Relaxed structures: InGaSeTe

In InGaSeTe, every In atom was replaced by Na, Au or Tl. Each began in the structure of InGaSeTe, and the atoms and the lattice relaxed within its symmetry.

InGaSeTe (P3m1), relaxed in PBE+D3(BJ) (VASP):
{"group": "P3m1", "cell": {"a": 4.057, "c": 16.517}, "sites": [["Ga", "1a", 0, 0, 0.0857], ["Ga", "1a", 0, 0, 0.9374], ["In", "1c", "2/3", "1/3", 0.4037], ["In", "1c", "2/3", "1/3", 0.5722], ["Se", "1b", "1/3", "2/3", 0.3267], ["Se", "1c", "2/3", "1/3", 0.1486], ["Te", "1b", "1/3", "2/3", 0.6661], ["Te", "1c", "2/3", "1/3", 0.8596]]}

TlGaSeTe (P3m1), relaxed in PBE+D3(BJ) (VASP):
{"group": "P3m1", "cell": {"a": 4.111, "c": 16.397}, "sites": [["Ga", "1a", 0, 0, 0.0862], ["Ga", "1a", 0, 0, 0.9363], ["Se", "1b", "1/3", "2/3", 0.3189], ["Se", "1c", "2/3", "1/3", 0.1476], ["Te", "1b", "1/3", "2/3", 0.6747], ["Te", "1c", "2/3", "1/3", 0.8595], ["Tl", "1c", "2/3", "1/3", 0.4012], ["Tl", "1c", "2/3", "1/3", 0.5756]]}

NaGaSeTe (P3m1), held on the lattice of InGaSeTe, relaxed in PBE+D3(BJ) (VASP):
{"group": "P3m1", "cell": {"a": 4.059, "c": 16.502}, "sites": [["Ga", "1a", 0, 0, 0.0937], ["Ga", "1a", 0, 0, 0.9435], ["Na", "1c", "2/3", "1/3", 0.3805], ["Na", "1c", "2/3", "1/3", 0.5735], ["Se", "1b", "1/3", "2/3", 0.3037], ["Se", "1c", "2/3", "1/3", 0.1543], ["Te", "1b", "1/3", "2/3", 0.6846], ["Te", "1c", "2/3", "1/3", 0.8663]]}
